Monoclinic MnPt2Pd8 from first principles

The starting structure is a calculated one from the Alexandria database (agm005967313).

The DFT code relaxed the cell in PBEsol, with the DFT code's soft PAW datasets, plane waves to 420 eV, Gaussian smearing of 0.1 eV. That geometry also served for the hybrid HSE06. A copy was also relaxed with r2SCAN.

Computing times, on virtual CPUs of a shared AMD EPYC server
Method | k-points | One run
PBEsol | 9×6×9 | 3 min on 2 CPUs
r2SCAN | 9×6×9 | 78 s on 4 CPUs
HSE06 | 9×6×9 | 3.1 min on 16 CPUs
One run is the wall time to compute the 11-atom cell from scratch, at fixed geometry with those k-points, plus any analysis of its bands, orbitals and charges, which differs between methods.

The formation energy's elemental references include antiferromagnetic fcc Mn. HSE06 tends to make a metal's bands too wide and its moments too large, so a GGA is often nearer to measurement. The density of states is a broadened average over interpolated bands, and can be 20% or more from the value at the Fermi level itself. The spins were started parallel.

{"space_group": "C2/m (No. 12)", "abc_angstrom": [13.946, 3.881, 6.119], "angles": [90, 105.25, 90], "sites": [["Mn", "2a", 0, 0, 0], ["Pd", "4i", 0.0899, 0, 0.4478], ["Pd", "4i", 0.8192, 0, 0.0911], ["Pd", "4i", 0.6343, 0, 0.1772], ["Pd", "4i", 0.4554, 0, 0.2703], ["Pt", "4i", 0.2745, 0, 0.3665]]}

Property | Method and value
Formation energy (eV/atom) | PBEsol gives −0.087
Spin moment per atom (μB) | PBEsol gives 0.42, HSE06 gives 0.76, r2SCAN gives 0.63
Volume per atom (Å³) | PBEsol gives 14.52
Bulk modulus (GPa) | PBEsol gives 210
Density of states within 0.4 eV of E_F (states/eV per atom) | PBEsol gives 1.36, HSE06 gives 0.58, r2SCAN gives 1.15
Shear modulus (GPa) | PBEsol gives 68
Debye temperature from elasticity (K) | PBEsol gives 308

It has no band gap in PBEsol, and the states at the Fermi level are mainly Pd d and Pt d. It has none in HSE06 either.

At 0 K, PBEsol finds no imaginary vibration at the zone centre. In PBEsol an antiparallel order lies 17 meV per Mn atom lower.